Relaxed structures: ReSTe

In a sheet of ReSTe, every Re atom was replaced by Mo, Hf or W. Each began in the structure of ReSTe, and the atoms and the in-plane lattice relaxed within its symmetry.

A sheet of ReSTe, unstable to distortion according to a learned potential, relaxed in PBE (VASP):
3
Lattice="3.2615 0 0 -1.6307 2.8245 0 0 0 16.5024" pbc="T T F"
S 1.631 0.942 6.493
Re 0 1.883 7.929
Te 1.631 0.942 10.016

A sheet of HfSTe, relaxed in PBE (VASP):
3
Lattice="3.7111 0 0 -1.8555 3.2139 0 0 0 16.6838" pbc="T T F"
S 1.856 1.071 6.637
Hf 0 2.143 8.027
Te 1.856 1.071 10.026

A sheet of HfSTe, held on the lattice of ReSTe, relaxed in PBE (VASP):
3
Lattice="3.2612 0 0 -1.6306 2.8243 0 0 0 16.5024" pbc="T T F"
S 1.631 0.941 6.33
Hf 0 1.883 7.912
Te 1.631 0.941 10.196
